Relaxed structures: Sn3HfSSe7

In Sn3HfSSe7, every Sn atom was replaced by Ti or V. Each began in the structure of Sn3HfSSe7, and the atoms and the lattice relaxed within its symmetry.

Sn3HfSSe7 (Cm), relaxed in rVV10:
{"group": "Cm", "cell": {"a": 25.038, "b": 3.86, "c": 6.815, "beta": 104.09}, "sites": [["Hf", "2a", 0.4904, 0.5, 0.0039], ["S", "2a", 0.4375, 0, 0.094], ["Se", "2a", 0.064, 0, 0.3826], ["Se", "2a", 0.064, 0.5, 0.9236], ["Se", "2a", 0.1835, 0, 0.8485], ["Se", "2a", 0.1835, 0.5, 0.3512], ["Se", "2a", 0.3169, 0.5, 0.1367], ["Se", "2a", 0.3171, 0, 0.6348], ["Se", "2a", 0.435, 0.5, 0.6024], ["Sn", "2a", 0.0075, 0.5, 0.5362], ["Sn", "2a", 0.2502, 0, 0.2416], ["Sn", "2a", 0.2504, 0.5, 0.7445]]}

Ti3HfSSe7 (Cm), relaxed in rVV10:
{"group": "Cm", "cell": {"a": 25.074, "b": 3.622, "c": 6.264, "beta": 104.33}, "sites": [["Hf", "2a", 0.4966, 0.5, 0.0017], ["S", "2a", 0.4393, 0, 0.1176], ["Se", "2a", 0.064, 0, 0.407], ["Se", "2a", 0.0645, 0.5, 0.8885], ["Se", "2a", 0.1872, 0.5, 0.3536], ["Se", "2a", 0.1875, 0, 0.8534], ["Se", "2a", 0.3137, 0.5, 0.1452], ["Se", "2a", 0.3138, 0, 0.6455], ["Se", "2a", 0.4336, 0.5, 0.5909], ["Ti", "2a", 0.2504, 0, 0.2489], ["Ti", "2a", 0.2507, 0.5, 0.7496], ["Ti", "2a", 0.4988, 0, 0.498]]}

V3HfSSe7 (Cm), spin-polarized, relaxed in rVV10:
{"group": "Cm", "cell": {"a": 24.947, "b": 3.523, "c": 6.132, "beta": 103.77}, "sites": [["Hf", "2a", 0.0039, 0, 0.9957], ["S", "2a", 0.0627, 0.5, 0.8791], ["Se", "2a", 0.0669, 0, 0.4115], ["Se", "2a", 0.1852, 0, 0.855], ["Se", "2a", 0.1881, 0.5, 0.3613], ["Se", "2a", 0.3105, 0, 0.6438], ["Se", "2a", 0.3132, 0.5, 0.1506], ["Se", "2a", 0.4342, 0, 0.1099], ["Se", "2a", 0.4357, 0.5, 0.5883], ["V", "2a", 0.0012, 0.5, 0.4997], ["V", "2a", 0.2476, 0, 0.2371], ["V", "2a", 0.2509, 0.5, 0.7681]]}

Ti3HfSSe7 (Cm), held on the lattice of Sn3HfSSe7, relaxed in r2SCAN+rVV10:
{"group": "Cm", "cell": {"a": 25.554, "b": 3.783, "c": 6.615, "beta": 103.9}, "sites": [["Hf", "2a", 0.0031, 0, 0.996], ["S", "2a", 0.0545, 0.5, 0.8728], ["Se", "2a", 0.0603, 0, 0.3972], ["Se", "2a", 0.1924, 0, 0.8632], ["Se", "2a", 0.1929, 0.5, 0.3669], ["Se", "2a", 0.3068, 0, 0.6376], ["Se", "2a", 0.3071, 0.5, 0.1414], ["Se", "2a", 0.4413, 0, 0.1207], ["Se", "2a", 0.4415, 0.5, 0.6013], ["Ti", "2a", 0.0006, 0.5, 0.4982], ["Ti", "2a", 0.2447, 0, 0.2387], ["Ti", "2a", 0.2549, 0.5, 0.7659]]}

Ti3HfSSe7 (Cm), held on the lattice of Sn3HfSSe7, relaxed in rVV10:
{"group": "Cm", "cell": {"a": 25.04, "b": 3.863, "c": 6.809, "beta": 104.21}, "sites": [["Hf", "2a", 0.4935, 0.5, 0.0043], ["S", "2a", 0.4433, 0, 0.1187], ["Se", "2a", 0.0599, 0, 0.3931], ["Se", "2a", 0.0607, 0.5, 0.8801], ["Se", "2a", 0.1913, 0, 0.8569], ["Se", "2a", 0.1916, 0.5, 0.3559], ["Se", "2a", 0.3075, 0, 0.6331], ["Se", "2a", 0.3095, 0.5, 0.1379], ["Se", "2a", 0.439, 0.5, 0.5995], ["Ti", "2a", 0.0034, 0.5, 0.52], ["Ti", "2a", 0.242, 0, 0.2274], ["Ti", "2a", 0.2583, 0.5, 0.7731]]}
